Relaxed structures: TaC

One point defect at a time was put into TaC: C vacancy; O interstitial. The perfect cell has 32 atoms. Its lattice was held, and the atoms relaxed.

A neutral C vacancy in TaC (Fm-3m), 32-atom cell, relaxed in r2SCAN (VASP):
{"group": "Im-3m", "cell": {"a": 8.936}, "sites": [["C", "6b", 0, 0, 0.5], ["C", "24h", 0, 0.2503, 0.2503], ["Ta", "8c", 0.25, 0.25, 0.25], ["Ta", "12d", 0, 0.25, 0.5], ["Ta", "12e", 0, 0, 0.2525]]}

A neutral O interstitial in TaC (Fm-3m), 32-atom cell, relaxed in r2SCAN (VASP):
{"group": "R3m", "cell": {"a": 12.638, "c": 7.739}, "sites": [["C", "3a", 0, 0, 0.7941], ["C", "9b", 0.0001, 0.5, 0.7456], ["C", "9b", 0.0847, 0.1693, 0.4055], ["C", "9b", 0.1684, 0.0842, 0.0802], ["C", "18c", 0.0851, 0.4179, 0.4127], ["O", "3a", 0, 0, 0.617], ["Ta", "3a", 0, 0, 0.2519], ["Ta", "9b", 0.0049, 0.5025, 0.2415], ["Ta", "9b", 0.0848, 0.1696, 0.9279], ["Ta", "9b", 0.1841, 0.092, 0.5732], ["Ta", "18c", 0.0835, 0.4145, 0.9065]]}
